Relaxed structures: Pb4SnS3Se2

In Pb4SnS3Se2, a fraction x of the Se atoms was replaced by Te. Every composition used one cell of 10 atoms with 2 of these sites, and the atoms and the lattice relaxed.

Pb4SnS3Se2 (Imm2), relaxed in LDA (VASP):
{"group": "Imm2", "cell": {"a": 4.17, "b": 5.915, "c": 20.879}, "sites": [["Pb", "2a", 0, 0, 0.1945], ["Pb", "2a", 0, 0, 0.4015], ["Pb", "2a", 0, 0, 0.7997], ["Pb", "2a", 0, 0, 0.9988], ["S", "2b", 0, 0.5, 0.1985], ["S", "2b", 0, 0.5, 0.3991], ["S", "2b", 0, 0.5, 0.5982], ["Se", "2b", 0, 0.5, 0.0057], ["Se", "2b", 0, 0.5, 0.7988], ["Sn", "2a", 0, 0, 0.6053]]}

Pb4SnS3Se2 (Imm2), relaxed in HSE06 (our DFT code):
{"group": "Imm2", "cell": {"a": 4.252, "b": 6.033, "c": 21.303}, "sites": [["Pb", "2a", 0, 0, 0.1939], ["Pb", "2a", 0, 0, 0.4007], ["Pb", "2a", 0, 0, 0.7993], ["Pb", "2a", 0, 0, 0.9985], ["S", "2b", 0, 0.5, 0.1989], ["S", "2b", 0, 0.5, 0.3998], ["S", "2b", 0, 0.5, 0.5991], ["Se", "2b", 0, 0.5, 0.0056], ["Se", "2b", 0, 0.5, 0.7994], ["Sn", "2a", 0, 0, 0.6047]]}

Pb4SnS3Se2 (Imm2), relaxed in revPBE0 (our DFT code):
{"group": "Imm2", "cell": {"a": 4.273, "b": 6.07, "c": 21.686}, "sites": [["Pb", "2a", 0, 0, 0.1907], ["Pb", "2a", 0, 0, 0.3977], ["Pb", "2a", 0, 0, 0.7942], ["Pb", "2a", 0, 0, 0.994], ["S", "2b", 0, 0.5, 0.2034], ["S", "2b", 0, 0.5, 0.4037], ["S", "2b", 0, 0.5, 0.6024], ["Se", "2b", 0, 0.5, 0.0097], ["Se", "2b", 0, 0.5, 0.8031], ["Sn", "2a", 0, 0, 0.601]]}

Pb4SnS3TeSe (Imm2), unstable to distortion according to a learned potential, relaxed in r2SCAN (our DFT code) (doubtful: the cells may differ in a second way, such as a distortion that only some of them made, so their differences needn't come from the stated change):
{"group": "Imm2", "cell": {"a": 4.3, "b": 6.134, "c": 21.736}, "sites": [["Pb", "2a", 0, 0, 0.1898], ["Pb", "2a", 0, 0, 0.3929], ["Pb", "2a", 0, 0, 0.7965], ["Pb", "2a", 0, 0, 0.9922], ["S", "2b", 0, 0.5, 0.2054], ["S", "2b", 0, 0.5, 0.4016], ["S", "2b", 0, 0.5, 0.6025], ["Se", "2b", 0, 0.5, 0.7994], ["Sn", "2a", 0, 0, 0.6099], ["Te", "2b", 0, 0.5, 0.0097]]}

Pb4SnS3TeSe (Imm2), unstable to distortion according to a learned potential, relaxed in PBEsol (our DFT code):
{"group": "Imm2", "cell": {"a": 4.249, "b": 6.064, "c": 21.283}, "sites": [["Pb", "2a", 0, 0, 0.1919], ["Pb", "2a", 0, 0, 0.3947], ["Pb", "2a", 0, 0, 0.8008], ["Pb", "2a", 0, 0, 0.9971], ["S", "2b", 0, 0.5, 0.2024], ["S", "2b", 0, 0.5, 0.3993], ["S", "2b", 0, 0.5, 0.5989], ["Se", "2b", 0, 0.5, 0.7957], ["Sn", "2a", 0, 0, 0.6123], ["Te", "2b", 0, 0.5, 0.0069]]}

Pb4SnS3TeSe (Imm2), unstable to distortion according to a learned potential, relaxed in LDA (VASP):
{"group": "Imm2", "cell": {"a": 4.216, "b": 6.015, "c": 21.103}, "sites": [["Pb", "2a", 0, 0, 0.1922], ["Pb", "2a", 0, 0, 0.3947], ["Pb", "2a", 0, 0, 0.8011], ["Pb", "2a", 0, 0, 0.9975], ["S", "2b", 0, 0.5, 0.2024], ["S", "2b", 0, 0.5, 0.3991], ["S", "2b", 0, 0.5, 0.5984], ["Se", "2b", 0, 0.5, 0.7953], ["Sn", "2a", 0, 0, 0.6125], ["Te", "2b", 0, 0.5, 0.0067]]}

Pb4SnS3TeSe (Imm2), unstable to distortion according to a learned potential, relaxed in HSE06 (our DFT code):
{"group": "Imm2", "cell": {"a": 4.291, "b": 6.128, "c": 21.74}, "sites": [["Pb", "2a", 0, 0, 0.1896], ["Pb", "2a", 0, 0, 0.3929], ["Pb", "2a", 0, 0, 0.7961], ["Pb", "2a", 0, 0, 0.9919], ["S", "2b", 0, 0.5, 0.2055], ["S", "2b", 0, 0.5, 0.4019], ["S", "2b", 0, 0.5, 0.6028], ["Se", "2b", 0, 0.5, 0.7998], ["Sn", "2a", 0, 0, 0.6097], ["Te", "2b", 0, 0.5, 0.0097]]}

Pb4SnS3TeSe (Imm2), unstable to distortion according to a learned potential, relaxed in revPBE0 (our DFT code):
{"group": "Imm2", "cell": {"a": 4.31, "b": 6.163, "c": 22.199}, "sites": [["Pb", "2a", 0, 0, 0.1884], ["Pb", "2a", 0, 0, 0.3918], ["Pb", "2a", 0, 0, 0.793], ["Pb", "2a", 0, 0, 0.9885], ["S", "2b", 0, 0.5, 0.2073], ["S", "2b", 0, 0.5, 0.4033], ["S", "2b", 0, 0.5, 0.6056], ["Se", "2b", 0, 0.5, 0.8024], ["Sn", "2a", 0, 0, 0.608], ["Te", "2b", 0, 0.5, 0.0117]]}

Pb4SnS3Te2 (Imm2), unstable to distortion according to a learned potential, relaxed in PBEsol (our DFT code):
{"group": "Imm2", "cell": {"a": 4.294, "b": 6.151, "c": 21.527}, "sites": [["Pb", "2a", 0, 0, 0.185], ["Pb", "2a", 0, 0, 0.4015], ["Pb", "2a", 0, 0, 0.8018], ["Pb", "2a", 0, 0, 0.9955], ["S", "2b", 0, 0.5, 0.202], ["S", "2b", 0, 0.5, 0.3994], ["S", "2b", 0, 0.5, 0.5953], ["Sn", "2a", 0, 0, 0.6145], ["Te", "2b", 0, 0.5, 0.0103], ["Te", "2b", 0, 0.5, 0.7947]]}

Pb4SnS3Te2 (Imm2), unstable to distortion according to a learned potential, relaxed in LDA (VASP):
{"group": "Imm2", "cell": {"a": 4.262, "b": 6.1, "c": 21.35}, "sites": [["Pb", "2a", 0, 0, 0.1849], ["Pb", "2a", 0, 0, 0.4016], ["Pb", "2a", 0, 0, 0.8019], ["Pb", "2a", 0, 0, 0.9956], ["S", "2b", 0, 0.5, 0.2023], ["S", "2b", 0, 0.5, 0.3993], ["S", "2b", 0, 0.5, 0.5948], ["Sn", "2a", 0, 0, 0.6147], ["Te", "2b", 0, 0.5, 0.0104], ["Te", "2b", 0, 0.5, 0.7943]]}

Pb4SnS3Te2 (Imm2), unstable to distortion according to a learned potential, relaxed in HSE06 (our DFT code):
{"group": "Imm2", "cell": {"a": 4.334, "b": 6.215, "c": 22.124}, "sites": [["Pb", "2a", 0, 0, 0.1839], ["Pb", "2a", 0, 0, 0.3998], ["Pb", "2a", 0, 0, 0.7928], ["Pb", "2a", 0, 0, 0.9892], ["S", "2b", 0, 0.5, 0.2053], ["S", "2b", 0, 0.5, 0.4037], ["S", "2b", 0, 0.5, 0.6017], ["Sn", "2a", 0, 0, 0.6101], ["Te", "2b", 0, 0.5, 0.0134], ["Te", "2b", 0, 0.5, 0.8003]]}

Pb4SnS3Te2 (Imm2), unstable to distortion according to a learned potential, relaxed in revPBE0 (our DFT code):
{"group": "Imm2", "cell": {"a": 4.351, "b": 6.25, "c": 22.672}, "sites": [["Pb", "2a", 0, 0, 0.1836], ["Pb", "2a", 0, 0, 0.399], ["Pb", "2a", 0, 0, 0.7883], ["Pb", "2a", 0, 0, 0.9867], ["S", "2b", 0, 0.5, 0.206], ["S", "2b", 0, 0.5, 0.4059], ["S", "2b", 0, 0.5, 0.6051], ["Sn", "2a", 0, 0, 0.6076], ["Te", "2b", 0, 0.5, 0.0147], ["Te", "2b", 0, 0.5, 0.8031]]}
